Relaxed structures: Cs2MnSnTe4

In Cs2MnSnTe4, one Mn atom in 4 was replaced by Fe, Cu or Bi. All runs used one cell of 32 atoms, in which the atoms and the lattice relaxed.

Cs2MnSnTe4 (P-1), spin-polarized, relaxed in r2SCAN:
{"group": "P-1", "cell": {"a": 6.815, "b": 8.445, "c": 13.616, "alpha": 84.21, "beta": 75.52, "gamma": 66.22}, "sites": [["Cs", "2i", 0.1908, 0.2501, 0.6182], ["Cs", "2i", 0.4408, 0.7499, 0.1182], ["Mn", "2i", 0.1249, 0.7501, 0.75], ["Sn", "2i", 0.3751, 0.2499, 0.25], ["Te", "2i", 0.0888, 0.446, 0.1308], ["Te", "2i", 0.1657, 0.0538, 0.3692], ["Te", "2i", 0.2196, 0.9462, 0.8692], ["Te", "2i", 0.4654, 0.4459, 0.3691]]}

Cs2MnSnTe4 (P-1), spin-polarized, relaxed in PBEsol:
{"group": "P-1", "cell": {"a": 6.611, "b": 8.236, "c": 13.088, "alpha": 84.19, "beta": 75.39, "gamma": 66.36}, "sites": [["Cs", "2i", 0.1885, 0.25, 0.6226], ["Cs", "2i", 0.4385, 0.75, 0.1226], ["Mn", "2i", 0.1249, 0.7502, 0.75], ["Sn", "2i", 0.3751, 0.2499, 0.25], ["Te", "2i", 0.0824, 0.4496, 0.1238], ["Te", "2i", 0.1561, 0.0501, 0.3762], ["Te", "2i", 0.2063, 0.9498, 0.8763], ["Te", "2i", 0.4682, 0.4496, 0.3762]]}

Fe substituting for Mn in Cs2MnSnTe4 (P-1), 1 in 4, spin-polarized, relaxed in r2SCAN:
32
Lattice="-3.4096 -7.6905 -0.0017 -10.2357 7.6934 -0.0009 3.4089 -0.0026 -13.1908" pbc="T T T"
Mn -6.827 -0.003 -13.189
Sn -3.418 -0.003 -13.19
Te -1.694 -6.182 -11.625
Te -8.55 -1.511 -11.617
Te -1.724 -1.517 -11.624
Te -5.107 1.505 -11.613
Cs -8.538 3.845 -11.451
Cs -5.115 -3.85 -11.44
Cs -10.245 0.011 -8.337
Cs -3.402 -0.01 -8.334
Te -6.819 -2.326 -8.163
Te -6.845 2.334 -8.165
Te -3.344 -5.292 -8.137
Te -0.045 -2.373 -8.15
Sn -5.118 -3.848 -6.599
Fe -1.674 -3.846 -6.597
Mn -5.125 3.85 -6.597
Sn -8.536 3.853 -6.596
Te -3.347 -2.404 -5.058
Te -3.416 2.327 -5.033
Te -10.278 2.381 -5.043
Te -6.842 5.37 -5.027
Cs -6.814 -0.006 -4.857
Cs -0.01 0.009 -4.858
Cs -5.113 -3.846 -1.756
Cs -8.534 3.848 -1.741
Te -8.516 -1.511 -1.573
Te -1.692 -1.51 -1.576
Te -11.953 1.512 -1.573
Te -5.137 1.511 -1.572
Mn -3.414 0 -0.004
Sn -0.001 -0.002 -0.001

Fe substituting for Mn in Cs2MnSnTe4 (P-1), 1 in 4, spin-polarized, relaxed in PBEsol:
32
Lattice="-3.3376 -7.4735 0.0012 -10.0198 7.4765 -0.0055 3.3352 0.003 -12.6505" pbc="T T T"
Mn -6.681 0.004 -12.65
Sn -3.349 0.002 -12.646
Te -1.708 -5.982 -11.062
Te -8.317 -1.486 -11.053
Te -1.637 -1.495 -11.054
Cs -5.005 -3.742 -11.025
Te -5.055 1.495 -11.044
Cs -8.36 3.748 -11.037
Te -3.211 -5.139 -7.864
Te -0.09 -2.285 -7.885
Te -6.759 -2.234 -7.934
Cs -10.018 0.017 -7.948
Cs -3.35 -0.014 -7.942
Te -6.634 2.243 -7.936
Sn -5.056 -3.742 -6.33
Fe -1.627 -3.734 -6.327
Mn -5.029 3.745 -6.327
Sn -8.322 3.755 -6.329
Te -3.22 -2.34 -4.79
Te -10.104 2.311 -4.768
Cs -6.682 -0.005 -4.717
Cs -0.011 0.019 -4.703
Te -3.43 2.231 -4.726
Te -6.63 5.261 -4.72
Cs -5.005 -3.736 -1.631
Te -8.388 -1.497 -1.597
Te -1.705 -1.491 -1.601
Te -11.643 1.499 -1.599
Te -4.977 1.483 -1.603
Cs -8.349 3.738 -1.618
Mn -3.344 -0.005 -0.004
Sn -10.015 7.474 -0.011

Cu substituting for Mn in Cs2MnSnTe4 (P-1), 1 in 4, spin-polarized, relaxed in r2SCAN:
32
Lattice="-3.4337 -7.5518 0.0014 -10.3091 7.5552 0.0046 3.4414 -0.001 -13.2486" pbc="T T T"
Mn -6.867 0.019 -13.229
Sn -3.427 -0.003 -13.234
Te -1.711 -6.048 -11.684
Te -1.718 -1.52 -11.69
Te -8.608 -1.442 -11.629
Te -5.118 1.474 -11.63
Cs -5.198 -3.745 -11.494
Cs -8.536 3.758 -11.505
Cs -3.383 -0.166 -8.353
Te -3.369 -5.069 -8.264
Te -0.059 -2.497 -8.265
Cs -10.352 0.159 -8.349
Te -6.864 -2.248 -8.15
Te -6.87 2.246 -8.155
Cu -1.717 -3.782 -6.652
Sn -5.185 -3.816 -6.623
Sn -8.548 3.809 -6.622
Mn -5.15 3.773 -6.613
Te -3.447 2.193 -5.084
Te -6.852 5.347 -5.077
Te -3.353 -2.56 -4.998
Te -10.377 2.557 -4.992
Cs 0.008 -0.004 -4.936
Cs -6.874 0.003 -4.84
Cs -5.188 -3.821 -1.752
Cs -8.56 3.833 -1.726
Te -8.584 -1.471 -1.571
Te -1.695 -1.485 -1.592
Te -12.033 1.491 -1.584
Te -5.18 1.494 -1.572
Sn -3.438 -7.538 -0.004
Mn -3.436 -0.008 -0.009

Cu substituting for Mn in Cs2MnSnTe4 (P-1), 1 in 4, spin-polarized, relaxed in PBEsol:
32
Lattice="-3.312 -7.4202 -0.0037 -9.9421 7.4228 -0.0083 3.302 -0.0019 -12.5849" pbc="T T T"
Sn -3.316 -0.007 -12.58
Mn -0.006 0.013 -12.587
Te -1.733 -5.898 -10.992
Cs -4.998 -3.704 -10.956
Te -8.257 -1.461 -10.993
Te -1.592 -1.5 -10.99
Te -5.03 1.478 -10.974
Cs -8.279 3.717 -10.97
Te -3.227 -5.154 -7.895
Te -0.098 -2.287 -7.883
Te -6.702 -2.21 -7.876
Cs -3.271 -0.059 -7.871
Cs -9.999 0.046 -7.882
Te -6.573 2.196 -7.877
Sn -4.949 -3.707 -6.302
Cu -1.654 -3.74 -6.292
Sn -8.319 3.7 -6.298
Mn -4.98 3.7 -6.298
Cs -0.003 -0.001 -4.751
Te -3.214 -2.283 -4.714
Cs -6.63 -0.006 -4.689
Te -10.034 2.246 -4.707
Te -3.377 2.204 -4.718
Te -6.577 5.202 -4.72
Cs -4.968 -3.704 -1.643
Te -8.339 -1.486 -1.594
Te -1.72 -1.472 -1.619
Te -11.533 1.504 -1.634
Te -4.92 1.503 -1.597
Cs -8.291 3.718 -1.63
Sn -3.323 -7.396 -0.016
Mn -9.947 0.017 -0.01

Bi substituting for Mn in Cs2MnSnTe4 (P-1), 1 in 4, spin-polarized, relaxed in r2SCAN:
32
Lattice="-3.4915 -7.7455 -0.0006 -10.5058 7.7591 -0.0008 3.4983 -0.0037 -13.1681" pbc="T T T"
Mn -0.011 -0.018 -13.121
Sn -7.011 7.75 -13.14
Te -5.237 1.537 -11.662
Te -8.736 -1.512 -11.649
Te -1.807 -1.482 -11.574
Te -1.722 -6.299 -11.54
Cs -5.297 -3.854 -11.477
Cs -8.702 3.869 -11.419
Cs -3.68 0.017 -8.366
Cs -10.287 -0.046 -8.326
Te -3.782 -5.579 -8.205
Te -6.994 -2.372 -8.165
Te 0.152 -2.111 -8.24
Te -6.883 2.39 -8.167
Bi -1.745 -3.833 -6.709
Sn -5.369 -3.921 -6.582
Sn -8.613 3.94 -6.593
Mn -5.206 3.861 -6.552
Te -3.714 -2.286 -4.982
Te -10.49 2.276 -5.002
Te -3.506 2.315 -4.968
Te -6.844 5.397 -4.97
Cs -7.021 0.064 -4.851
Cs 0.037 -0.013 -4.78
Cs -8.713 3.897 -1.765
Cs -5.298 -3.898 -1.661
Te -8.727 -1.462 -1.598
Te -1.739 -1.51 -1.513
Te -12.307 1.526 -1.542
Te -5.235 1.491 -1.547
Mn -10.494 0.027 -0.037
Sn -7.001 0.009 -0.012

Bi substituting for Mn in Cs2MnSnTe4 (P-1), 1 in 4, spin-polarized, relaxed in PBEsol:
32
Lattice="-3.3982 -7.5429 -0.0018 -10.2213 7.5544 -0.0009 3.4026 -0.0047 -12.6229" pbc="T T T"
Sn 0 -7.542 -12.622
Sn -3.404 -0.007 -12.612
Mn -0.014 -0.006 -12.583
Cs -5.144 -3.757 -11.058
Te -8.447 -1.476 -11.064
Te -5.162 1.508 -11.066
Cs -8.477 3.76 -11.058
Te -1.739 -6.107 -10.964
Te -1.673 -1.457 -10.964
Te -3.613 -5.491 -7.999
Te -6.912 -2.297 -7.95
Te 0.187 -2.062 -7.997
Cs -10.037 0.003 -7.94
Cs -3.59 0.004 -7.942
Te -6.694 2.315 -7.941
Bi -1.7 -3.777 -6.418
Sn -5.264 -3.833 -6.323
Sn -8.358 3.843 -6.314
Mn -5.104 3.779 -6.286
Te -3.538 -2.22 -4.66
Cs -6.792 0.017 -4.716
Te -10.089 2.206 -4.662
Te -3.543 2.25 -4.654
Te -6.661 5.313 -4.662
Cs -0.026 -0.005 -4.634
Te -8.536 -1.466 -1.621
Te -1.773 -1.479 -1.572
Te -11.885 1.493 -1.622
Te -5.056 1.478 -1.577
Cs -8.465 3.811 -1.589
Cs -5.153 -3.802 -1.527
Mn -10.205 0.02 -0.038
